Relaxed structures: TiSi

Films of TiSi were cut with (001) or (100) faces. Each has the bulk's composition, and bare surfaces. The in-plane lattice was held at the bulk's, and all atoms relaxed.

The (001) surface of TiSi (Pnma), 9.8 Å film, relaxed in LDA (Quantum ESPRESSO):
16
Lattice="6.3998 0 0 0 3.5916 0 0 0 21.832" pbc="T T F"
Si 2.966 2.694 6.397
Ti 1.079 0.898 6.72
Si 3.484 0.898 7.822
Ti 5.327 2.694 7.882
Si 0.282 0.898 9.018
Ti 2.067 2.694 9.02
Ti 4.293 0.898 10.258
Si 6.102 2.694 10.43
Si 2.903 2.694 11.402
Ti 1.094 0.898 11.574
Si 3.482 0.898 12.814
Ti 5.267 2.694 12.812
Ti 2.127 2.694 13.95
Si 0.284 0.898 14.01
Ti 4.279 0.898 15.112
Si 6.166 2.694 15.435
